CuNi3Au3In3 (P3m1)

This crystal was derived from PdNi3Au3In3 (P3m1; itself made from Ni2In3 by substitution) by replacing Pd by Cu.

We optimised the atoms and lattice with plane-wave r2SCAN in VASP, keeping the symmetry. For comparison we relaxed it with the machine-learned potential SevenNet-l3i5.

Computing times, on virtual CPUs of a shared Intel Xeon server
Method | k-points | One run
r2SCAN (VASP) | 9×9×3 | not given
r2SCAN (GPAW) | 9×9×3 | 4.7 min on 8 CPUs
TASK (VASP) | 9×9×3 | not given
SevenNet-l3i5 | n/a | under 1 s on 1 CPU
One run is the wall time to compute the 10-atom cell from scratch, at fixed geometry with those k-points, plus any analysis of its bands, orbitals and charges, which differs between methods.

The properties listed below are for a state with no moment on Ni. The density of states is a broadened average over interpolated bands, and can be 20% or more from the value at the Fermi level itself.

data_CuNi3Au3In3
_symmetry_space_group_name_H-M 'P3m1'
_symmetry_Int_Tables_number 156
_cell_length_a 4.284
_cell_length_b 4.284
_cell_length_c 10.572
_cell_angle_alpha 90
_cell_angle_beta 90
_cell_angle_gamma 120
loop_
_atom_site_label
_atom_site_fract_x
_atom_site_fract_y
_atom_site_fract_z
Ni1 0.3333 0.6667 0.4331
Ni2 0 0 0.0726
Ni3 0 0 0.5688
Cu1 0.3333 0.6667 0.9306
In1 0.3333 0.6667 0.1882
In2 0.6667 0.3333 0.9932
In3 0.3333 0.6667 0.6766
Au1 0 0 0.3246
Au2 0 0 0.8196
Au3 0.6667 0.3333 0.4927

Property | r2SCAN | SevenNet-l3i5
Formation energy (eV/atom) | −0.090 | −0.082
Volume per atom (Å³) | 16.80 | 17.54
Bulk modulus (GPa) | n/a | 102
Density of states at E_F (states/eV per atom) | 0.44 | n/a

It has no band gap in r2SCAN.

At 0 K, SevenNet-l3i5 finds no imaginary vibration in a supercell of 40 atoms.